Computed properties of SrCaSnO4 (Cmcm)

SrCaSnO4 was built from Sr2SnO4 (I4/mmm) by replacing 50% of the Sr by Ca in an ordered pattern.

Method
Structure relaxed by HSE06 in the program VASP. Also run on that structure: the hybrid PBEsol0 (VASP). Relaxed separately: r2SCAN (VASP) and the machine-learned potential SevenNet-l3i5.

Computing times, on virtual CPUs of a shared Intel Xeon server
Method | k-points | One run
HSE06 (VASP) | 3×3×3 | 15 min on 16 CPUs
r2SCAN (VASP) | 5×5×5 | 4.9 min on 2 CPUs
mBJ (VASP) | 5×5×5 | 8.3 min on 2 CPUs
TASK (VASP) | 5×5×5 | 41 min on 1 CPU
PBEsol0 (VASP) | 3×3×3 | 6.9 min on 16 CPUs
HSE06+BSE (VASP) | 4×4×4 | 21 min on 16 CPUs
SevenNet-l3i5 | n/a | 1 s on 1 CPU
One run is the wall time to compute the 14-atom cell from scratch, at fixed geometry with those k-points, plus any analysis of its bands, orbitals and charges, which differs between methods. Semilocal runs correct the energies, forces and stresses of HSE06 (VASP) for a coarse k-mesh, and a single run's time leaves them out. The time of a method with +BSE in its name includes its semilocal bands and screening, but not the run whose gap it borrows.

A machine-learned potential finds that this structure, once disturbed, distorts and gains at least 48 meV per atom. PBEsol0 is a global hybrid on PBEsol. The HSE06 k-mesh is coarse, which can put its gap about 0.05 eV off.

Structure
{"space_group": "Cmcm (No. 63)", "abc_angstrom": [5.704, 12.301, 5.704], "angles": [90, 90, 90], "sites": [["O", "8d", 0.25, 0.25, 0], ["O", "4c", 0, 0.5865, 0.25], ["O", "4c", 0, 0.0804, 0.75], ["Sr", "4c", 0, 0.3967, 0.25], ["Ca", "4c", 0, 0.1023, 0.25], ["Sn", "4c", 0, 0.2484, 0.75]]}

Sn has 6 O at 2.02 to 2.07 Å.

Properties
Property | HSE06 | r2SCAN | SevenNet-l3i5 | PBEsol0
Band gap (eV) | 4.52 | 3.56 | n/a | 5.15
Formation energy (eV/atom) | −2.439 | −2.634 | −2.347 | n/a
Volume per atom (Å³) | 14.29 | 14.36 | 14.80 | n/a
Harmonic-mean electron mass (m_e) | n/a | 0.370 | n/a | n/a

In HSE06 the gap is direct in this ordered cell; the valence edge is mainly O p; the conduction edge is mainly Sn s and O s. Excitons were added by the Bethe-Salpeter equation (HSE06+BSE, in VASP), on PBEsol bands moved rigidly to the gap of HSE06. The equation's k-mesh and limited bands can put its refractive index 5% off, or 10% near the absorption edge. HSE06's gap is often 1 to 3 eV too narrow in a wide-gap crystal, and about 1 eV in a thin film, which puts the excitons too low by as much, and an index up to 15% too high. In HSE06+BSE, the mean refractive index at 589 nm is 2.03.

Stability
At 0 K, SevenNet-l3i5 finds it unstable, with imaginary vibration at the zone centre (down to 168i cm⁻¹).